Relaxed structures: CaNi2Pd2Ga6

In CaNi2Pd2Ga6, every Ga atom was replaced by Al, In or Pb. Each began in the structure of CaNi2Pd2Ga6, and the atoms and the lattice relaxed within its symmetry.

CaNi2Pd2Al6 (Amm2), relaxed in PBEsol:
{"group": "Amm2", "cell": {"a": 3.9, "b": 7.099, "c": 12.343}, "sites": [["Al", "2a", 0, 0, 0.5268], ["Al", "2b", 0.5, 0, 0.2055], ["Al", "4d", 0, 0.1977, 0.7417], ["Al", "4e", 0.5, 0.1991, 0.3948], ["Ca", "2a", 0, 0, 0.9966], ["Ni", "2a", 0, 0, 0.3329], ["Ni", "2b", 0.5, 0, 0.7928], ["Pd", "4e", 0.5, 0.1955, 0.6028]]}

CaNi2Pd2In6 (Amm2), relaxed in PBEsol:
{"group": "Amm2", "cell": {"a": 4.227, "b": 7.581, "c": 13.27}, "sites": [["Ca", "2a", 0, 0, 0.0034], ["In", "2a", 0, 0, 0.5272], ["In", "2b", 0.5, 0, 0.1998], ["In", "4d", 0, 0.1972, 0.7385], ["In", "4e", 0.5, 0.2146, 0.3997], ["Ni", "2a", 0, 0, 0.3325], ["Ni", "2b", 0.5, 0, 0.785], ["Pd", "4e", 0.5, 0.1881, 0.6045]]}

CaNi2Pd2Pb6 (Amm2), relaxed in PBEsol:
{"group": "Amm2", "cell": {"a": 4.372, "b": 7.837, "c": 14.241}, "sites": [["Ca", "2a", 0, 0, 0.0294], ["Ni", "2a", 0, 0, 0.3325], ["Ni", "2b", 0.5, 0, 0.7695], ["Pb", "2a", 0, 0, 0.5215], ["Pb", "2b", 0.5, 0, 0.2047], ["Pb", "4d", 0, 0.1991, 0.7335], ["Pb", "4e", 0.5, 0.2362, 0.402], ["Pd", "4e", 0.5, 0.1863, 0.6023]]}

CaNi2Pd2Al6 (Amm2), held on the lattice of CaNi2Pd2Ga6, relaxed in r2SCAN:
{"group": "Amm2", "cell": {"a": 3.906, "b": 7.14, "c": 12.426}, "sites": [["Al", "2a", 0, 0, 0.5263], ["Al", "2b", 0.5, 0, 0.2068], ["Al", "4d", 0, 0.1978, 0.7419], ["Al", "4e", 0.5, 0.1964, 0.394], ["Ca", "2a", 0, 0, 0.9965], ["Ni", "2a", 0, 0, 0.3328], ["Ni", "2b", 0.5, 0, 0.7935], ["Pd", "4e", 0.5, 0.196, 0.6027]]}

CaNi2Pd2Al6 (Amm2), held on the lattice of CaNi2Pd2Ga6, relaxed in PBEsol:
{"group": "Amm2", "cell": {"a": 3.879, "b": 7.126, "c": 12.381}, "sites": [["Al", "2a", 0, 0, 0.5264], ["Al", "2b", 0.5, 0, 0.2053], ["Al", "4d", 0, 0.1981, 0.7417], ["Al", "4e", 0.5, 0.1988, 0.3949], ["Ca", "2a", 0, 0, 0.9965], ["Ni", "2a", 0, 0, 0.3329], ["Ni", "2b", 0.5, 0, 0.7932], ["Pd", "4e", 0.5, 0.1955, 0.6028]]}
